Relaxed structures: Ga3Al3P2As4

In Ga3Al3P2As4, one Ga atom in 9 (site 3 of 3) was replaced by Ti or Pb. All runs used one cell of 36 atoms, in which the atoms and the lattice relaxed.

Ga3Al3P2As4 (P3m1), relaxed in PBEsol (VASP):
{"group": "P3m1", "cell": {"a": 3.959, "c": 19.387}, "sites": [["Al", "1b", "1/3", "2/3", 0.1713], ["Al", "1b", "1/3", "2/3", 0.6622], ["Al", "1c", "2/3", "1/3", 0.3318], ["As", "1a", 0, 0, 0.3753], ["As", "1a", 0, 0, 0.875], ["As", "1b", "1/3", "2/3", 0.0445], ["As", "1c", "2/3", "1/3", 0.7056], ["Ga", "1a", 0, 0, 0.0011], ["Ga", "1a", 0, 0, 0.5018], ["Ga", "1c", "2/3", "1/3", 0.8319], ["P", "1b", "1/3", "2/3", 0.5401], ["P", "1c", "2/3", "1/3", 0.2094]]}

Ti substituting for Ga (site 3 of 3) in Ga3Al3P2As4 (P3m1), 1 in 9, spin-polarized, relaxed in PBEsol (VASP):
{"group": "P31m", "cell": {"a": 6.876, "c": 19.391}, "sites": [["Al", "3c", 0, 0.3355, 0.6688], ["Al", "3c", 0, 0.6658, 0.3375], ["Al", "3c", 0, 0.6669, 0.8289], ["As", "1a", 0, 0, 0.1249], ["As", "1a", 0, 0, 0.626], ["As", "2b", "1/3", "2/3", 0.1249], ["As", "2b", "1/3", "2/3", 0.6246], ["As", "3c", 0, 0.3329, 0.2942], ["As", "3c", 0, 0.6667, 0.9556], ["Ga", "1a", 0, 0, 0.9989], ["Ga", "2b", "1/3", "2/3", 0.4974], ["Ga", "2b", "1/3", "2/3", 0.9988], ["Ga", "3c", 0, 0.3333, 0.1678], ["P", "3c", 0, 0.3337, 0.7911], ["P", "3c", 0, 0.664, 0.4598], ["Ti", "1a", 0, 0, 0.4979]]}

Pb substituting for Ga (site 3 of 3) in Ga3Al3P2As4 (P3m1), 1 in 9, spin-polarized, relaxed in PBEsol (VASP):
{"group": "P31m", "cell": {"a": 6.921, "c": 19.492}, "sites": [["Al", "3c", 0, 0.3377, 0.6713], ["Al", "3c", 0, 0.66, 0.3347], ["Al", "3c", 0, 0.6674, 0.8302], ["As", "1a", 0, 0, 0.1232], ["As", "1a", 0, 0, 0.6358], ["As", "2b", "1/3", "2/3", 0.1248], ["As", "2b", "1/3", "2/3", 0.6259], ["As", "3c", 0, 0.3286, 0.2925], ["As", "3c", 0, 0.6666, 0.9563], ["Ga", "1a", 0, 0, 0.9982], ["Ga", "2b", "1/3", "2/3", 0.4995], ["Ga", "2b", "1/3", "2/3", 0.9989], ["Ga", "3c", 0, 0.3314, 0.1663], ["P", "3c", 0, 0.3352, 0.793], ["P", "3c", 0, 0.626, 0.4555], ["Pb", "1a", 0, 0, 0.4949]]}
